Computed properties of Cu2InScSe3S (P1)

This crystal was derived from Cu2InAlS4 (I-4) by replacing 75% of the S by Se in an ordered pattern, then replacing Al by Sc.

We optimised the atoms and lattice with plane-wave HSE06 in our DFT code. For comparison we relaxed it with r2SCAN (our DFT code) and the machine-learned potential SevenNet-0.

Computing times, on virtual CPUs of a shared AMD EPYC server
Method | k-points | One run
HSE06 (our DFT code) | 3×3×3 | 2 min on 1 CPU
r2SCAN (our DFT code) | 5×5×6 | 3.6 min on 1 CPU
rSCAN (GPAW) | 5×5×6 | not given
SevenNet-0 | n/a | under 1 s on 1 CPU
One run is the wall time to compute the 8-atom cell from scratch, at fixed geometry with those k-points, plus any analysis of its bands, orbitals and charges, which differs between methods. Semilocal runs correct the energies, forces and stresses of HSE06 (our DFT code) for a coarse k-mesh, and a single run's time leaves them out.

The formation energy's elemental references include the S8 molecule. The HSE06 k-mesh is coarse, which can put its gap about 0.05 eV off.

data_Cu2InScSe3S
_symmetry_space_group_name_H-M 'P1'
_symmetry_Int_Tables_number 1
_cell_length_a 5.695
_cell_length_b 5.767
_cell_length_c 7.069
_cell_angle_alpha 113.67
_cell_angle_beta 113.58
_cell_angle_gamma 90.4
loop_
_atom_site_label
_atom_site_fract_x
_atom_site_fract_y
_atom_site_fract_z
Sc1 0.7592 0.2366 0.4899
Se1 0.3605 0.3793 0.2568
Se2 0.6307 0.1031 0.7483
S1 0.8891 0.8714 0.2481
Se3 0.1216 0.6476 0.7503
Cu1 0 0.998 0.0176
Cu2 0.2329 0.7617 0.4904
In1 0.506 0.5023 0.9986

Sc has 1 S at 2.46 and 3 Se at 2.58 Å; In has 1 S at 2.50 and 3 Se at 2.59 to 2.60 Å; Cu has 1 S at 2.31 to 2.32 and 3 Se at 2.47 to 2.49 Å.

Property | HSE06 | r2SCAN | SevenNet-0
Band gap (eV) | 2.03 | 1.19 | n/a
Formation energy (eV/atom) | −0.911 | −0.885 | −0.728
Volume per atom (Å³) | 23.87 | 23.47 | 24.34
Bulk modulus (GPa) | n/a | n/a | 52
Harmonic-mean electron mass (m_e) | n/a | 0.309 | n/a
Shear modulus (GPa) | n/a | n/a | 14

In HSE06 the gap is nearly direct.

At 0 K, HSE06 finds no imaginary vibration at the zone centre.